Computed properties of Hg2SiGeN4 (P3m1)

Hg2SiGeN4 was built from CdGeN2 (P3m1; itself made from InN by substitution) by replacing Cd by Hg, then making a 1 + 1 superlattice of Ge and Si (0001) planes (on the ordered crystal's own axes).

Method
We optimised the atoms and lattice with plane-wave PBEsol in VASP, keeping the symmetry. We then ran r2SCAN (GPAW) on the result. For comparison we relaxed it with the machine-learned potential MACE-MPA-0.

Computing times, on virtual CPUs of a shared server
Method | k-points | One run
PBEsol (VASP) | 14×14×4 | not given
r2SCAN (GPAW) | 14×14×4 | 5.4 min on 8 CPUs
MACE-MPA-0 | n/a | under 1 s on 1 CPU
One run is the wall time to compute the 8-atom cell from scratch, at fixed geometry with those k-points, plus any analysis of its bands, orbitals and charges, which differs between methods.

The density of states is a broadened average over interpolated bands, and can be 20% or more from the value at the Fermi level itself. The orbitals' densities at the program's own Fermi level add up to more than the PBEsol density of states. Two such values in three are over 10% too low, and some by half.

Properties
Property | PBEsol | MACE-MPA-0 | r2SCAN
Formation energy (eV/atom) | 0.329 | 0.380 | n/a
Volume per atom (Å³) | 12.98 | 13.37 | n/a
Bulk modulus (GPa) | n/a | 136 | n/a
Density of states within 0.4 eV of E_F (states/eV per atom) | 0.13 | n/a | 0.09

It has no band gap in PBEsol.

Stability
At 0 K, MACE-MPA-0 finds no imaginary vibration in a supercell of 32 atoms. In PBEsol it is unstable against its elements.

Structure
data_Hg2SiGeN4
_symmetry_space_group_name_H-M 'P3m1'
_symmetry_Int_Tables_number 156
_cell_length_a 3.181
_cell_length_b 3.181
_cell_length_c 11.849
_cell_angle_alpha 90
_cell_angle_beta 90
_cell_angle_gamma 120
loop_
_atom_site_label
_atom_site_fract_x
_atom_site_fract_y
_atom_site_fract_z
N1 0 0 0.3996
N2 0 0 0.9085
N3 0.6667 0.3333 0.2082
N4 0.6667 0.3333 0.698
Si1 0 0 0.2614
Ge1 0 0 0.7607
Hg1 0.6667 0.3333 0.0159
Hg2 0.6667 0.3333 0.5078